Relaxed structures: In3GaP4

One point defect at a time was put into In3GaP4: Ga-on-In antisite (site 1 of 2); In interstitial; Cu interstitial. The perfect cell has 32 atoms. Its lattice was held, and the atoms relaxed.

A neutral Ga-on-In antisite (site 1 of 2) in In3GaP4 (I-42m), 32-atom cell, relaxed in r2SCAN:
{"group": "I-4m2", "cell": {"a": 8.193, "c": 23.135}, "sites": [["Ga", "2a", 0, 0, 0], ["Ga", "4e", 0, 0, 0.252], ["Ga", "4f", 0, 0.5, 0.5007], ["In", "2b", 0, 0, 0.5], ["In", "2c", 0, 0.5, 0.25], ["In", "2d", 0, 0.5, 0.75], ["In", "16j", 0.2466, 0.2471, 0.124], ["P", "8i", 0, 0.2349, 0.809], ["P", "8i", 0, 0.2391, 0.3115], ["P", "8i", 0, 0.2514, 0.056], ["P", "8i", 0, 0.2636, 0.5601]]}

A neutral Ga-on-In antisite (site 1 of 2) in In3GaP4 (I-42m), 32-atom cell, relaxed in PBEsol:
{"group": "I-4m2", "cell": {"a": 8.158, "c": 23.039}, "sites": [["Ga", "2a", 0, 0, 0], ["Ga", "4e", 0, 0, 0.2521], ["Ga", "4f", 0, 0.5, 0.5006], ["In", "2b", 0, 0, 0.5], ["In", "2c", 0, 0.5, 0.25], ["In", "2d", 0, 0.5, 0.75], ["In", "16j", 0.2466, 0.2471, 0.124], ["P", "8i", 0, 0.2351, 0.8091], ["P", "8i", 0, 0.2394, 0.3116], ["P", "8i", 0, 0.2513, 0.056], ["P", "8i", 0, 0.2633, 0.5602]]}

A neutral In interstitial in In3GaP4 (I-42m), 32-atom cell, relaxed in r2SCAN:
33
Lattice="-5.7936 -5.7936 0 -5.7936 5.7936 0 5.7936 0 -11.5677" pbc="T T T"
Ga -2.857 -2.936 -11.483
In -5.738 -0.056 -11.391
P 1.533 -1.533 -10.428
P -1.495 1.495 -10.2
P -1.497 -4.296 -10.073
P -4.204 -1.589 -10.079
In 0.084 -2.648 -8.765
In 2.648 -0.084 -8.765
In -2.856 0.019 -8.659
In -0.019 2.856 -8.659
Ga -1.177 -4.616 -7.339
P -4.384 1.429 -7.213
P -1.429 4.384 -7.213
P -1.346 -1.3 -7.125
P 1.3 1.346 -7.125
In -2.75 -3.044 -5.8
Ga -0.025 0.025 -5.723
In -2.888 2.888 -5.742
In -5.554 -0.24 -5.482
P -4.426 4.426 -4.396
P -1.369 1.369 -4.335
P -7.11 1.316 -4.173
P -4.116 -1.678 -4.116
In -5.775 -3.021 -2.752
In -8.719 -0.079 -2.822
In -2.772 -0.018 -2.752
In -5.714 2.925 -2.822
P -4.255 -4.381 -1.278
P -7.329 -1.599 -1.35
P -1.413 -1.539 -1.278
P -4.194 1.536 -1.35
In -5.833 0.039 -0.125
Ga -8.608 2.814 -0.055

A neutral In interstitial in In3GaP4 (I-42m), 32-atom cell, relaxed in PBEsol:
33
Lattice="-5.7684 -5.7684 0 -5.7684 5.7684 0 5.7684 0 -11.5194" pbc="T T T"
Ga -2.858 -2.911 -11.434
In -5.699 -0.07 -11.35
P 1.537 -1.537 -10.393
P -1.467 1.467 -10.156
P -1.489 -4.28 -10.068
P -4.184 -1.585 -10.02
In 0.127 -2.717 -8.748
In 2.717 -0.127 -8.748
In -2.801 -0.012 -8.614
In 0.012 2.801 -8.614
Ga -1.334 -4.434 -7.2
P -4.327 1.405 -7.193
P -1.405 4.327 -7.193
P -1.323 -1.371 -7.091
P 1.371 1.323 -7.091
Ga 0.017 -0.017 -5.726
In -2.85 2.85 -5.732
In -2.897 -2.872 -5.637
In -5.567 -0.201 -5.541
P -4.376 4.376 -4.392
P -1.336 1.336 -4.349
P -7.129 1.36 -4.222
P -4.221 -1.548 -3.999
In -8.671 -0.073 -2.84
In -5.695 2.903 -2.84
In -5.791 -3.04 -2.714
In -2.729 0.022 -2.714
P -4.227 -4.374 -1.284
P -7.31 -1.583 -1.348
P -1.395 -1.542 -1.284
P -4.185 1.542 -1.348
In -5.793 0.025 -0.13
Ga -8.556 2.788 -0.057

A neutral Cu interstitial in In3GaP4 (I-42m), 32-atom cell, relaxed in r2SCAN:
{"group": "F222", "cell": {"a": 11.587, "b": 11.587, "c": 23.135}, "sites": [["Cu", "4c", 0.25, 0.25, 0.25], ["Ga", "8f", 0, 0.2498, 0], ["Ga", "8i", 0.25, 0.0025, 0.75], ["In", "8e", 0.2498, 0, 0], ["In", "8g", 0, 0, 0.1248], ["In", "8g", 0, 0, 0.3751], ["In", "8h", 0.25, 0.25, 0.1225], ["In", "8h", 0.25, 0.25, 0.6238], ["In", "8j", 0.0067, 0.25, 0.75], ["P", "16k", 0.1172, 0.1309, 0.4406], ["P", "16k", 0.1182, 0.1319, 0.9407], ["P", "16k", 0.1326, 0.1202, 0.1912], ["P", "16k", 0.1331, 0.1176, 0.6892]]}

A neutral Cu interstitial in In3GaP4 (I-42m), 32-atom cell, relaxed in PBEsol:
{"group": "F222", "cell": {"a": 11.537, "b": 11.537, "c": 23.039}, "sites": [["Cu", "4c", 0.25, 0.25, 0.25], ["Ga", "8f", 0, 0.2498, 0], ["Ga", "8i", 0.25, 0.0027, 0.75], ["In", "8e", 0.2499, 0, 0], ["In", "8g", 0, 0, 0.1245], ["In", "8g", 0, 0, 0.3752], ["In", "8h", 0.25, 0.25, 0.1226], ["In", "8h", 0.25, 0.25, 0.6239], ["In", "8j", 0.0065, 0.25, 0.75], ["P", "16k", 0.1174, 0.1309, 0.4406], ["P", "16k", 0.1184, 0.1318, 0.9406], ["P", "16k", 0.1323, 0.12, 0.1912], ["P", "16k", 0.1328, 0.1177, 0.6891]]}
